Relaxed structures: ZnSe

In ZnSe, a fraction x of the Zn atoms was replaced by Cd. Every composition used one cell of 8 atoms with 4 of these sites, and the atoms and the lattice relaxed.

ZnSe (P42/mnm), relaxed in vdW-DF-cx (SIESTA):
{"group": "P4_2/mnm", "cell": {"a": 6.936, "c": 4.097}, "sites": [["Se", "4g", 0.1869, 0.8131, 0], ["Zn", "4f", 0.1749, 0.1749, 0]]}

Zn3CdSe4 (Amm2), relaxed in HSE06 (VASP):
{"group": "Amm2", "cell": {"a": 4.114, "b": 9.885, "c": 10.154}, "sites": [["Cd", "2a", 0, 0, 0.1744], ["Se", "2b", 0.5, 0, 0.3292], ["Se", "2b", 0.5, 0, 0.6875], ["Se", "4d", 0, 0.1908, 0.989], ["Zn", "2a", 0, 0, 0.8227], ["Zn", "4e", 0.5, 0.1739, 0.5041]]}

Zn3CdSe4 (Amm2), relaxed in vdW-DF-cx (SIESTA):
{"group": "Amm2", "cell": {"a": 4.159, "b": 9.849, "c": 10.143}, "sites": [["Cd", "2a", 0, 0, 0.1748], ["Se", "2b", 0.5, 0, 0.3275], ["Se", "2b", 0.5, 0, 0.6881], ["Se", "4d", 0, 0.1913, 0.9886], ["Zn", "2a", 0, 0, 0.8223], ["Zn", "4e", 0.5, 0.1747, 0.505]]}

ZnCdSe2 (Pmn21), relaxed in HSE06 (VASP):
{"group": "Pmn2_1", "cell": {"a": 4.193, "b": 7.372, "c": 7.012}, "sites": [["Cd", "2a", 0, 0.9307, 0.8324], ["Se", "2a", 0, 0.5655, 0.7987], ["Se", "2a", 0, 0.8949, 0.2095], ["Zn", "2a", 0, 0.5581, 0.1594]]}

ZnCdSe2 (Pmn21), relaxed in PBEsol (GPAW):
{"group": "Pmn2_1", "cell": {"a": 4.145, "b": 7.298, "c": 6.729}, "sites": [["Cd", "2a", 0, 0.948, 0.855], ["Se", "2a", 0, 0.5878, 0.7724], ["Se", "2a", 0, 0.8707, 0.2367], ["Zn", "2a", 0, 0.5415, 0.1359]]}

ZnCdSe2 (Pmn21), relaxed in r2SCAN (VASP):
{"group": "Pmn2_1", "cell": {"a": 4.177, "b": 7.388, "c": 6.795}, "sites": [["Cd", "2a", 0, 0.9426, 0.8495], ["Se", "2a", 0, 0.5817, 0.7762], ["Se", "2a", 0, 0.8747, 0.234], ["Zn", "2a", 0, 0.5464, 0.1403]]}

ZnCdSe2 (Pmn21), relaxed in vdW-DF-cx (SIESTA):
{"group": "Pmn2_1", "cell": {"a": 4.179, "b": 7.318, "c": 6.675}, "sites": [["Cd", "2a", 0, 0.966, 0.8807], ["Se", "2a", 0, 0.6103, 0.7514], ["Se", "2a", 0, 0.85, 0.2558], ["Zn", "2a", 0, 0.5243, 0.1121]]}

ZnCd3Se4 (Amm2), relaxed in HSE06 (VASP):
{"group": "Amm2", "cell": {"a": 4.276, "b": 10.542, "c": 10.251}, "sites": [["Cd", "2b", 0.5, 0, 0.3267], ["Cd", "4d", 0, 0.1778, 0.9946], ["Se", "2a", 0, 0, 0.1809], ["Se", "2a", 0, 0, 0.8029], ["Se", "4e", 0.5, 0.1785, 0.5123], ["Zn", "2b", 0.5, 0, 0.6755]]}

ZnCd3Se4 (Amm2), relaxed in PBEsol (GPAW):
{"group": "Amm2", "cell": {"a": 4.225, "b": 10.436, "c": 10.128}, "sites": [["Cd", "2b", 0.5, 0, 0.3267], ["Cd", "4d", 0, 0.178, 0.9942], ["Se", "2a", 0, 0, 0.1802], ["Se", "2a", 0, 0, 0.8032], ["Se", "4e", 0.5, 0.1781, 0.5128], ["Zn", "2b", 0.5, 0, 0.6761]]}

ZnCd3Se4 (Amm2), relaxed in r2SCAN (VASP):
{"group": "Amm2", "cell": {"a": 4.273, "b": 10.52, "c": 10.199}, "sites": [["Cd", "2b", 0.5, 0, 0.3275], ["Cd", "4d", 0, 0.1775, 0.9936], ["Se", "2a", 0, 0, 0.1815], ["Se", "2a", 0, 0, 0.8008], ["Se", "4e", 0.5, 0.1791, 0.5138], ["Zn", "2b", 0.5, 0, 0.6752]]}

ZnCd3Se4 (Amm2), relaxed in vdW-DF-cx (SIESTA):
{"group": "Amm2", "cell": {"a": 4.308, "b": 10.508, "c": 10.179}, "sites": [["Cd", "2b", 0.5, 0, 0.3258], ["Cd", "4d", 0, 0.1789, 0.9938], ["Se", "2a", 0, 0, 0.1809], ["Se", "2a", 0, 0, 0.8028], ["Se", "4e", 0.5, 0.1793, 0.5128], ["Zn", "2b", 0.5, 0, 0.6772]]}

CdSe (P42/mnm), relaxed in vdW-DF-cx (SIESTA):
{"group": "P4_2/mnm", "cell": {"a": 7.43, "c": 4.395}, "sites": [["Cd", "4f", 0.1786, 0.1786, 0], ["Se", "4g", 0.1835, 0.8165, 0]]}
